Relaxed structures: CoPtNi3Al3

In CoPtNi3Al3, a fraction x of the Co atoms was replaced by Ru. Every composition used one cell of 16 atoms with 2 of these sites, and the atoms and the lattice relaxed.

CoPtNi3Al3 (Amm2), relaxed in SOGGA (VASP):
{"group": "Amm2", "cell": {"a": 2.747, "b": 8.22, "c": 8.39}, "sites": [["Al", "2b", 0.5, 0, 0.232], ["Al", "4e", 0.5, 0.2456, 0.5178], ["Co", "2a", 0, 0, 0.9893], ["Ni", "2a", 0, 0, 0.4677], ["Ni", "4d", 0, 0.2411, 0.2726], ["Pt", "2b", 0.5, 0, 0.73]]}

CoPtNi3Al3 (Amm2), relaxed in HSE06 (our DFT code):
{"group": "Amm2", "cell": {"a": 2.864, "b": 8.13, "c": 8.183}, "sites": [["Al", "2b", 0.5, 0, 0.2434], ["Al", "4e", 0.5, 0.2482, 0.5078], ["Co", "2a", 0, 0, 0.0062], ["Ni", "2a", 0, 0, 0.478], ["Ni", "4d", 0, 0.2357, 0.2585], ["Pt", "2b", 0.5, 0, 0.7397]]}

CoRuPt2Ni6Al6 (Imm2), relaxed in PBEsol (our DFT code):
{"group": "Imm2", "cell": {"a": 5.621, "b": 8.21, "c": 8.436}, "sites": [["Al", "4c", 0.2448, 0.5, 0.7365], ["Al", "8e", 0.2465, 0.2428, 0.5176], ["Co", "2b", 0, 0.5, 0.4897], ["Ni", "2a", 0, 0, 0.467], ["Ni", "2b", 0, 0.5, 0.9674], ["Ni", "4d", 0, 0.2384, 0.2699], ["Ni", "4d", 0, 0.2575, 0.7738], ["Pt", "4c", 0.2471, 0.5, 0.2261], ["Ru", "2a", 0, 0, 0.9932]]}

CoRuPt2Ni6Al6 (Imm2), relaxed in SOGGA (VASP):
{"group": "Imm2", "cell": {"a": 5.6, "b": 8.201, "c": 8.417}, "sites": [["Al", "4c", 0.2448, 0.5, 0.7367], ["Al", "8e", 0.2465, 0.2429, 0.5174], ["Co", "2b", 0, 0.5, 0.4891], ["Ni", "2a", 0, 0, 0.4678], ["Ni", "2b", 0, 0.5, 0.9683], ["Ni", "4d", 0, 0.2388, 0.2694], ["Ni", "4d", 0, 0.257, 0.7735], ["Pt", "4c", 0.2471, 0.5, 0.2266], ["Ru", "2a", 0, 0, 0.9925]]}

CoRuPt2Ni6Al6 (Imm2), relaxed in HSE06 (our DFT code):
{"group": "Imm2", "cell": {"a": 5.835, "b": 8.085, "c": 8.26}, "sites": [["Al", "4c", 0.2475, 0.5, 0.7428], ["Al", "8e", 0.2485, 0.2442, 0.5123], ["Co", "2b", 0, 0.5, 0.5039], ["Ni", "2a", 0, 0, 0.4733], ["Ni", "2b", 0, 0.5, 0.971], ["Ni", "4d", 0, 0.2377, 0.2666], ["Ni", "4d", 0, 0.2613, 0.7623], ["Pt", "4c", 0.2464, 0.5, 0.2294], ["Ru", "2a", 0, 0, 0.0005]]}

RuPtNi3Al3 (Amm2), relaxed in r2SCAN (our DFT code):
{"group": "Amm2", "cell": {"a": 2.987, "b": 8.064, "c": 8.288}, "sites": [["Al", "2b", 0.5, 0, 0.2449], ["Al", "4e", 0.5, 0.2423, 0.513], ["Ni", "2a", 0, 0, 0.4733], ["Ni", "4d", 0, 0.2404, 0.2661], ["Pt", "2b", 0.5, 0, 0.7259], ["Ru", "2a", 0, 0, 0.9976]]}

RuPtNi3Al3 (Amm2), relaxed in PBEsol (our DFT code):
{"group": "Amm2", "cell": {"a": 2.925, "b": 8.122, "c": 8.347}, "sites": [["Al", "2b", 0.5, 0, 0.2435], ["Al", "4e", 0.5, 0.2418, 0.5144], ["Ni", "2a", 0, 0, 0.4718], ["Ni", "4d", 0, 0.2402, 0.2676], ["Pt", "2b", 0.5, 0, 0.7258], ["Ru", "2a", 0, 0, 0.9948]]}

RuPtNi3Al3 (Amm2), relaxed in SOGGA (VASP):
{"group": "Amm2", "cell": {"a": 2.902, "b": 8.13, "c": 8.344}, "sites": [["Al", "2b", 0.5, 0, 0.2435], ["Al", "4e", 0.5, 0.2416, 0.5145], ["Ni", "2a", 0, 0, 0.4725], ["Ni", "4d", 0, 0.2406, 0.2673], ["Pt", "2b", 0.5, 0, 0.7264], ["Ru", "2a", 0, 0, 0.9939]]}

RuPtNi3Al3 (Amm2), relaxed in HSE06 (our DFT code):
{"group": "Amm2", "cell": {"a": 3.043, "b": 7.961, "c": 8.211}, "sites": [["Al", "2b", 0.5, 0, 0.2449], ["Al", "4e", 0.5, 0.2431, 0.5121], ["Ni", "2a", 0, 0, 0.4729], ["Ni", "4d", 0, 0.2403, 0.2655], ["Pt", "2b", 0.5, 0, 0.7257], ["Ru", "2a", 0, 0, 0.0013]]}
